Relaxed structures: Re

In pure Re, every Re atom was replaced by Co or Ru. Each began in the structure of Re, and the atoms and the lattice relaxed within its symmetry.

Re (P63/mmc), relaxed in WC (GPAW):
{"group": "P6_3/mmc", "cell": {"a": 2.757, "c": 4.451}, "sites": [["Re", "2c", "1/3", "2/3", 0.25]]}
